Tetragonal Ca4SnBi from first principles

Ca4SnBi was built from Ca4AlBi (P4mm; itself made from Mg2Si by substitution) by replacing Al by Sn.

VASP relaxed the cell in r2SCAN, with PBE PAW potentials (Ca_sv, Sn_d, Bi_d), a 450 eV cutoff, Gaussian smearing of 0.1 eV. That geometry also served for WC (GPAW). A copy was also relaxed with PBE (VASP) and the machine-learned potential PET-MAD-S 1.6.

Computing times, on virtual CPUs of a shared server
Method | k-points | One run
r2SCAN (VASP) | 7×7×4 | not given
r2SCAN (GPAW) | 7×7×4 | 3.9 min on 6 CPUs
PBE (VASP) | 7×7×4 | not given
WC (GPAW) | 7×7×4 | 3.9 min on 2 CPUs
r2SCAN+rVV10 (VASP) | 7×7×4 | not given
PET-MAD-S 1.6 | n/a | under 1 s on 1 CPU
One run is the wall time to compute the 6-atom cell from scratch, at fixed geometry with those k-points, plus any analysis of its bands, orbitals and charges, which differs between methods.

The density of states is a broadened average over interpolated bands, and can be 20% or more from the value at the Fermi level itself.

The crystal is tetragonal (P4mm). Its primitive cell in fractional coordinates:
a, b, c = 4.885, 4.885, 8.396 Å; α, β, γ = 90°, 90°, 90°
Sn 0.5 0.5 0.2552
Ca 0.5 0 0.007
Ca 0.5 0.5 0.6342
Ca 0 0.5 0.007
Ca 0 0 0.3552
Bi 0 0 0.7415

At 0 K, local-orbital PBE in the program CP2K finds no imaginary vibration at the zone centre.

Property | Method and value
Formation energy (eV/atom) | r2SCAN gives −0.748, PBE gives −0.629, PET-MAD-S 1.6 gives −0.781
Volume per atom (Å³) | r2SCAN gives 33.40, PBE gives 33.74, PET-MAD-S 1.6 gives 33.23
Bulk modulus (GPa) | PET-MAD-S 1.6 gives 30
Density of states at E_F (states/eV per atom) | r2SCAN gives 0.69, PBE gives 0.75, WC gives 0.75
Highest phonon at Γ (cm⁻¹) | PET-MAD-S 1.6 gives 210

It has no band gap in r2SCAN, and the states at the Fermi level are mainly Ca d.